Relaxed structures: SnZnSe2

Hydrostatic pressure was applied to SnZnSe2. The atoms and the lattice relaxed at each pressure.

SnZnSe2 (P3m1), unstable to distortion according to a learned potential, relaxed in r2SCAN+D3(BJ) (VASP):
{"group": "P3m1", "cell": {"a": 3.991, "c": 15.938}, "sites": [["Se", "1b", "1/3", "2/3", 0.3514], ["Se", "1b", "1/3", "2/3", 0.6541], ["Se", "1c", "2/3", "1/3", 0.1494], ["Se", "1c", "2/3", "1/3", 0.846], ["Sn", "1a", 0, 0, 0.938], ["Sn", "1c", "2/3", "1/3", 0.5619], ["Zn", "1a", 0, 0, 0.1155], ["Zn", "1c", "2/3", "1/3", 0.3837]]}

SnZnSe2 (P3m1), unstable to distortion according to a learned potential, relaxed in vdW-DF2 (VASP):
{"group": "P3m1", "cell": {"a": 4.176, "c": 16.964}, "sites": [["Se", "1b", "1/3", "2/3", 0.3519], ["Se", "1b", "1/3", "2/3", 0.6567], ["Se", "1c", "2/3", "1/3", 0.1487], ["Se", "1c", "2/3", "1/3", 0.8437], ["Sn", "1a", 0, 0, 0.9318], ["Sn", "1c", "2/3", "1/3", 0.5683], ["Zn", "1a", 0, 0, 0.1166], ["Zn", "1c", "2/3", "1/3", 0.3824]]}

SnZnSe2 (P3m1), at 2 GPa, relaxed in r2SCAN+D3(BJ) (VASP):
{"group": "P3m1", "cell": {"a": 3.95, "c": 15.299}, "sites": [["Se", "1b", "1/3", "2/3", 0.3479], ["Se", "1b", "1/3", "2/3", 0.6593], ["Se", "1c", "2/3", "1/3", 0.1531], ["Se", "1c", "2/3", "1/3", 0.8409], ["Sn", "1a", 0, 0, 0.9368], ["Sn", "1c", "2/3", "1/3", 0.563], ["Zn", "1a", 0, 0, 0.1163], ["Zn", "1c", "2/3", "1/3", 0.3827]]}

SnZnSe2 (P3m1), at 2 GPa, relaxed in rev-vdW-DF2 (VASP):
{"group": "P3m1", "cell": {"a": 3.983, "c": 15.253}, "sites": [["Se", "1b", "1/3", "2/3", 0.3457], ["Se", "1b", "1/3", "2/3", 0.6632], ["Se", "1c", "2/3", "1/3", 0.1553], ["Se", "1c", "2/3", "1/3", 0.8371], ["Sn", "1a", 0, 0, 0.9347], ["Sn", "1c", "2/3", "1/3", 0.5651], ["Zn", "1a", 0, 0, 0.1158], ["Zn", "1c", "2/3", "1/3", 0.3831]]}

SnZnSe2 (P3m1), at 2 GPa, relaxed in vdW-DF2 (VASP):
{"group": "P3m1", "cell": {"a": 4.123, "c": 16.009}, "sites": [["Se", "1b", "1/3", "2/3", 0.348], ["Se", "1b", "1/3", "2/3", 0.6611], ["Se", "1c", "2/3", "1/3", 0.1529], ["Se", "1c", "2/3", "1/3", 0.8392], ["Sn", "1a", 0, 0, 0.9325], ["Sn", "1c", "2/3", "1/3", 0.5673], ["Zn", "1a", 0, 0, 0.1172], ["Zn", "1c", "2/3", "1/3", 0.3817]]}

SnZnSe2 (P3m1), at 4 GPa, relaxed in r2SCAN+D3(BJ) (VASP):
{"group": "P3m1", "cell": {"a": 3.916, "c": 14.911}, "sites": [["Se", "1b", "1/3", "2/3", 0.3455], ["Se", "1b", "1/3", "2/3", 0.662], ["Se", "1c", "2/3", "1/3", 0.1557], ["Se", "1c", "2/3", "1/3", 0.8383], ["Sn", "1a", 0, 0, 0.9367], ["Sn", "1c", "2/3", "1/3", 0.563], ["Zn", "1a", 0, 0, 0.1173], ["Zn", "1c", "2/3", "1/3", 0.3815]]}

SnZnSe2 (P3m1), at 4 GPa, relaxed in rev-vdW-DF2 (VASP):
{"group": "P3m1", "cell": {"a": 3.941, "c": 14.888}, "sites": [["Se", "1b", "1/3", "2/3", 0.3433], ["Se", "1b", "1/3", "2/3", 0.6659], ["Se", "1c", "2/3", "1/3", 0.1577], ["Se", "1c", "2/3", "1/3", 0.8345], ["Sn", "1a", 0, 0, 0.9346], ["Sn", "1c", "2/3", "1/3", 0.5652], ["Zn", "1a", 0, 0, 0.116], ["Zn", "1c", "2/3", "1/3", 0.3829]]}

SnZnSe2 (P3m1), at 4 GPa, relaxed in vdW-DF2 (VASP):
{"group": "P3m1", "cell": {"a": 4.075, "c": 15.519}, "sites": [["Se", "1b", "1/3", "2/3", 0.3457], ["Se", "1b", "1/3", "2/3", 0.6637], ["Se", "1c", "2/3", "1/3", 0.155], ["Se", "1c", "2/3", "1/3", 0.8368], ["Sn", "1a", 0, 0, 0.9331], ["Sn", "1c", "2/3", "1/3", 0.5668], ["Zn", "1a", 0, 0, 0.1169], ["Zn", "1c", "2/3", "1/3", 0.3819]]}

SnZnSe2 (P3m1), at 6 GPa, relaxed in r2SCAN+D3(BJ) (VASP):
{"group": "P3m1", "cell": {"a": 3.881, "c": 14.667}, "sites": [["Se", "1b", "1/3", "2/3", 0.3437], ["Se", "1b", "1/3", "2/3", 0.6639], ["Se", "1c", "2/3", "1/3", 0.1573], ["Se", "1c", "2/3", "1/3", 0.8364], ["Sn", "1a", 0, 0, 0.9366], ["Sn", "1c", "2/3", "1/3", 0.5631], ["Zn", "1a", 0, 0, 0.1172], ["Zn", "1c", "2/3", "1/3", 0.3818]]}

SnZnSe2 (P3m1), at 6 GPa, relaxed in rev-vdW-DF2 (VASP):
{"group": "P3m1", "cell": {"a": 3.902, "c": 14.655}, "sites": [["Se", "1b", "1/3", "2/3", 0.3414], ["Se", "1b", "1/3", "2/3", 0.6677], ["Se", "1c", "2/3", "1/3", 0.1594], ["Se", "1c", "2/3", "1/3", 0.8327], ["Sn", "1a", 0, 0, 0.9347], ["Sn", "1c", "2/3", "1/3", 0.565], ["Zn", "1a", 0, 0, 0.1157], ["Zn", "1c", "2/3", "1/3", 0.3834]]}

SnZnSe2 (P3m1), at 6 GPa, relaxed in vdW-DF2 (VASP):
{"group": "P3m1", "cell": {"a": 4.028, "c": 15.218}, "sites": [["Se", "1b", "1/3", "2/3", 0.3438], ["Se", "1b", "1/3", "2/3", 0.6653], ["Se", "1c", "2/3", "1/3", 0.1568], ["Se", "1c", "2/3", "1/3", 0.8351], ["Sn", "1a", 0, 0, 0.9336], ["Sn", "1c", "2/3", "1/3", 0.5662], ["Zn", "1a", 0, 0, 0.1168], ["Zn", "1c", "2/3", "1/3", 0.3824]]}
